Relaxed structures: Al2Te3

One point defect at a time was put into Al2Te3: Te vacancy (2-fold site); Te vacancy (3-fold site). The perfect cell has 40 atoms. Its lattice was held, and the atoms relaxed.

A neutral Te vacancy (2-fold site) in Al2Te3 (I41md), 40-atom cell, relaxed in HSE06 (our DFT code):
{"group": "Fmm2", "cell": {"a": 15.48, "b": 15.48, "c": 23.975}, "sites": [["Al", "8c", 0, 0.0997, 0.3734], ["Al", "8c", 0, 0.1472, 0.8764], ["Al", "8d", 0.1136, 0, 0.9998], ["Al", "8d", 0.1143, 0, 0.5017], ["Al", "16e", 0.1347, 0.2439, 0.2496], ["Al", "16e", 0.2484, 0.1147, 0.625], ["Te", "4a", 0, 0, 0.82], ["Te", "8b", 0.25, 0.25, 0.0623], ["Te", "8c", 0, 0.1256, 0.4833], ["Te", "8c", 0, 0.129, 0.9864], ["Te", "8c", 0, 0.2406, 0.1862], ["Te", "8d", 0.1217, 0, 0.6108], ["Te", "8d", 0.1244, 0, 0.1101], ["Te", "8d", 0.2493, 0, 0.4386], ["Te", "16e", 0.1228, 0.2297, 0.3585], ["Te", "16e", 0.2437, 0.1236, 0.7347]]}

A neutral Te vacancy (2-fold site) in Al2Te3 (I41md), 40-atom cell, relaxed in PBEsol (our DFT code):
{"group": "Fmm2", "cell": {"a": 15.33, "b": 15.33, "c": 23.527}, "sites": [["Al", "8c", 0, 0.0985, 0.3734], ["Al", "8c", 0, 0.1482, 0.8767], ["Al", "8d", 0.1134, 0, 0.9995], ["Al", "8d", 0.1142, 0, 0.5014], ["Al", "16e", 0.1345, 0.2435, 0.249], ["Al", "16e", 0.2483, 0.1147, 0.6245], ["Te", "4a", 0, 0, 0.8185], ["Te", "8b", 0.25, 0.25, 0.0591], ["Te", "8c", 0, 0.1284, 0.4849], ["Te", "8c", 0, 0.1317, 0.9886], ["Te", "8c", 0, 0.2396, 0.1828], ["Te", "8d", 0.1192, 0, 0.6123], ["Te", "8d", 0.122, 0, 0.1118], ["Te", "8d", 0.2494, 0, 0.4355], ["Te", "16e", 0.125, 0.2285, 0.36], ["Te", "16e", 0.2429, 0.1213, 0.7362]]}

A neutral Te vacancy (2-fold site) in Al2Te3 (I41md), 40-atom cell, relaxed in r2SCAN (our DFT code):
{"group": "Fmm2", "cell": {"a": 15.511, "b": 15.511, "c": 23.879}, "sites": [["Al", "8c", 0, 0.1011, 0.3733], ["Al", "8c", 0, 0.1465, 0.8761], ["Al", "8d", 0.1135, 0, 0.9996], ["Al", "8d", 0.1143, 0, 0.5017], ["Al", "16e", 0.1348, 0.2445, 0.2495], ["Al", "16e", 0.2485, 0.1147, 0.6248], ["Te", "4a", 0, 0, 0.8187], ["Te", "8b", 0.25, 0.25, 0.0617], ["Te", "8c", 0, 0.1258, 0.4839], ["Te", "8c", 0, 0.1291, 0.9866], ["Te", "8c", 0, 0.2421, 0.1857], ["Te", "8d", 0.1216, 0, 0.6113], ["Te", "8d", 0.1241, 0, 0.1105], ["Te", "8d", 0.2494, 0, 0.438], ["Te", "16e", 0.1234, 0.231, 0.359], ["Te", "16e", 0.2443, 0.1233, 0.7352]]}

A neutral Te vacancy (2-fold site) in Al2Te3 (I41md), 40-atom cell, relaxed in LDA (CP2K):
{"group": "Fmm2", "cell": {"a": 15.22, "b": 15.22, "c": 23.172}, "sites": [["Al", "8c", 0, 0.0996, 0.3733], ["Al", "8c", 0, 0.1473, 0.8763], ["Al", "8d", 0.1137, 0, 0.9994], ["Al", "8d", 0.1146, 0, 0.5014], ["Al", "16e", 0.1342, 0.2434, 0.249], ["Al", "16e", 0.2482, 0.1151, 0.6244], ["Te", "4a", 0, 0, 0.8163], ["Te", "8b", 0.25, 0.25, 0.0577], ["Te", "8c", 0, 0.128, 0.4859], ["Te", "8c", 0, 0.1313, 0.989], ["Te", "8c", 0, 0.2405, 0.1816], ["Te", "8d", 0.1196, 0, 0.613], ["Te", "8d", 0.1224, 0, 0.1125], ["Te", "8d", 0.2494, 0, 0.4342], ["Te", "16e", 0.1253, 0.2296, 0.3608], ["Te", "16e", 0.2429, 0.1217, 0.7369]]}

A neutral Te vacancy (3-fold site) in Al2Te3 (I41md), 40-atom cell, relaxed in HSE06 (our DFT code):
39
Lattice="7.7402 -7.7402 0 7.7402 7.7402 0 0 -7.7402 11.9875" pbc="T T T"
Al 7.74 -1.637 0.031
Al 7.74 6.158 0.084
Al 7.74 -5.662 0.542
Te 3.92 -3.92 1.407
Te 11.56 -3.92 1.407
Te 7.74 1.988 2.572
Al 6.143 -3.997 2.747
Al 9.337 -3.997 2.747
Te 7.74 -1.875 2.672
Te 7.74 5.897 2.707
Al 5.915 3.918 2.976
Al 9.566 3.918 2.976
Te 4.126 -0.162 4.449
Te 11.355 -0.162 4.449
Te 5.889 -4.186 5.407
Te 9.592 -4.186 5.407
Te 1.969 -3.872 5.618
Te 13.511 -3.872 5.618
Al 3.81 -5.789 5.906
Al 11.67 -5.789 5.906
Al 4.07 -2.234 5.979
Al 11.41 -2.234 5.979
Te 7.74 -8.015 7.472
Te 7.74 0.194 7.659
Te 3.969 -5.788 8.545
Te 11.512 -5.788 8.545
Te 4.035 -1.96 8.647
Te 11.445 -1.96 8.647
Al 5.629 -7.842 8.943
Al 9.852 -7.842 8.943
Al 2.084 -7.595 9.161
Al 13.397 -7.595 9.161
Te 7.74 -3.663 10.525
Te 7.74 -11.559 10.694
Te 5.773 -7.636 11.58
Te 9.707 -7.636 11.58
Te 1.949 -7.523 11.83
Te 13.532 -7.523 11.83
Al 7.74 -5.839 11.913

A neutral Te vacancy (3-fold site) in Al2Te3 (I41md), 40-atom cell, relaxed in PBEsol (our DFT code):
39
Lattice="7.665 -7.665 0 7.665 7.665 0 0 -7.665 11.7635" pbc="T T T"
Al 7.665 -1.59 0.067
Al 7.665 6.132 0.088
Al 7.665 -5.572 0.557
Te 3.882 -3.864 1.302
Te 11.448 -3.864 1.302
Al 6.115 -3.965 2.646
Al 9.215 -3.965 2.646
Te 7.665 1.954 2.559
Te 7.665 -1.803 2.702
Te 7.665 5.894 2.706
Al 5.849 3.904 2.917
Al 9.481 3.904 2.917
Te 4.179 -0.206 4.295
Te 11.151 -0.206 4.295
Te 5.862 -4.227 5.298
Te 9.468 -4.227 5.298
Te 1.918 -3.822 5.56
Te 13.412 -3.822 5.56
Al 3.737 -5.769 5.766
Al 11.593 -5.769 5.766
Al 4.077 -2.253 5.869
Al 11.253 -2.253 5.869
Te 7.665 -8.068 7.283
Te 7.665 0.294 7.472
Te 3.973 -5.708 8.395
Te 11.357 -5.708 8.395
Te 4.052 -1.984 8.54
Te 11.278 -1.984 8.54
Al 5.568 -7.815 8.773
Al 9.762 -7.815 8.773
Al 2.064 -7.484 9.006
Al 13.266 -7.484 9.006
Te 7.665 -3.59 10.269
Te 7.665 -11.417 10.459
Te 5.676 -7.541 11.403
Te 9.654 -7.541 11.403
Te 1.967 -7.41 11.673
Te 13.363 -7.41 11.673
Al 7.665 -5.76 11.679

A neutral Te vacancy (3-fold site) in Al2Te3 (I41md), 40-atom cell, relaxed in r2SCAN (our DFT code):
39
Lattice="7.7553 -7.7553 0 7.7553 7.7553 0 0 -7.7553 11.9395" pbc="T T T"
Al 7.755 -1.648 0.024
Al 7.755 6.165 0.084
Al 7.755 -5.674 0.533
Te 3.916 -3.907 1.388
Te 11.594 -3.907 1.388
Te 7.755 1.989 2.582
Al 6.152 -4.015 2.723
Al 9.358 -4.015 2.723
Te 7.755 -1.89 2.667
Te 7.755 5.923 2.712
Al 5.933 3.932 2.968
Al 9.577 3.932 2.968
Te 4.127 -0.156 4.417
Te 11.383 -0.156 4.417
Te 5.9 -4.197 5.389
Te 9.61 -4.197 5.389
Te 1.967 -3.873 5.612
Te 13.544 -3.873 5.612
Al 3.814 -5.796 5.883
Al 11.697 -5.796 5.883
Al 4.078 -2.237 5.949
Al 11.432 -2.237 5.949
Te 7.755 -8.01 7.431
Te 7.755 0.183 7.607
Te 3.973 -5.795 8.526
Te 11.538 -5.795 8.526
Te 4.044 -1.969 8.621
Te 11.466 -1.969 8.621
Al 5.637 -7.856 8.908
Al 9.874 -7.856 8.908
Al 2.086 -7.613 9.118
Al 13.425 -7.613 9.118
Te 7.755 -3.681 10.477
Te 7.755 -11.585 10.624
Te 5.78 -7.66 11.548
Te 9.73 -7.66 11.548
Te 1.955 -7.545 11.789
Te 13.555 -7.545 11.789
Al 7.755 -5.86 11.871

A neutral Te vacancy (3-fold site) in Al2Te3 (I41md), 40-atom cell, relaxed in LDA (CP2K):
39
Lattice="7.61 -7.61 0 7.61 7.61 0 0 -7.61 11.5862" pbc="T T T"
Al 7.61 -1.597 0.056
Al 7.61 6.083 0.098
Al 7.61 -5.524 0.542
Te 3.838 -3.799 1.246
Te 11.382 -3.799 1.246
Te 7.61 1.949 2.544
Al 6.051 -3.936 2.596
Al 9.169 -3.936 2.596
Te 7.61 -9.356 2.695
Te 7.61 -1.808 2.668
Al 5.808 3.887 2.877
Al 9.412 3.887 2.877
Te 4.137 -0.205 4.197
Te 11.083 -0.205 4.197
Te 5.817 -4.208 5.227
Te 9.403 -4.208 5.227
Te 1.91 -3.791 5.498
Te 13.31 -3.791 5.498
Al 3.706 -5.733 5.679
Al 11.514 -5.733 5.679
Al 4.057 -2.231 5.778
Al 11.163 -2.231 5.778
Te 7.61 -7.987 7.143
Te 7.61 0.282 7.327
Te 3.944 -5.676 8.287
Te 11.276 -5.676 8.287
Te 4.03 -1.971 8.429
Te 11.19 -1.971 8.429
Al 5.53 -7.766 8.642
Al 9.69 -7.766 8.642
Al 2.039 -7.43 8.87
Al 13.181 -7.43 8.87
Te 7.61 -3.567 10.098
Te 7.61 -11.343 10.256
Te 5.64 -7.499 11.251
Te 9.58 -7.499 11.251
Te 1.951 -7.362 11.516
Te 13.269 -7.362 11.516
Al 7.61 -5.723 11.507
